Computed properties of VTaO4 (I-4m2)

The starting structure is that of VNbO4 (I-4m2), with Nb replaced by Ta.

PBEsol: plane-wave DFT (VASP), gave the structure
SevenNet-l3i5: machine-learned potential, relaxed for itself
r2SCAN+rVV10: meta-GGA DFT (VASP), at the PBEsol geometry

Computing times, on virtual CPUs of a shared server
Method | k-points | One run
PBEsol (VASP) | 10×10×10 | 2.9 min on 1 CPU
r2SCAN+rVV10 (VASP) | 10×10×10 | 13 min on 2 CPUs
SevenNet-l3i5 | n/a | under 1 s on 1 CPU
One run is the wall time to compute the 6-atom cell from scratch, at fixed geometry with those k-points, plus any analysis of its bands, orbitals and charges, which differs between methods.

The density of states is a broadened average over interpolated bands, and can be 20% or more from the value at the Fermi level itself. PBEsol often misses the gap of magnetic compounds like this one. Bulk VTaO4 was computed with parallel spins. At its relaxed geometry under PBEsol, the lower of two antiparallel starts ends within 15 meV per magnetic atom, so the true order is left open.

The crystal is tetragonal (I-4m2). Its primitive cell in fractional coordinates:
a, b, c = 3.873, 3.873, 5.551 Å; α, β, γ = 110.42°, 110.42°, 90°
O 0.213 0.213 0.426
O 0.0433 0.5433 0.0866
O 0.787 0.787 0.574
O 0.4567 0.9567 0.9134
V 0 0 0
Ta 0.25 0.75 0.5

Property | Method and value
Formation energy (eV/atom) | PBEsol gives −2.642
Spin moment per atom (μB) | PBEsol gives 0.32, r2SCAN+rVV10 gives 0.33
Volume per atom (Å³) | PBEsol gives 12.07, SevenNet-l3i5 gives 12.77
Bulk modulus (GPa) | SevenNet-l3i5 gives 146
Density of states at E_F (states/eV per atom) | PBEsol gives 0.49, r2SCAN+rVV10 gives 0.16

It has no band gap in PBEsol, and the states at the Fermi level are mainly V d.

A sample of this composition has been made, with a cell that fits P42/mnm (quoted by Hiroi, 2015).

At 0 K, SevenNet-l3i5 finds no imaginary vibration in a supercell of 48 atoms.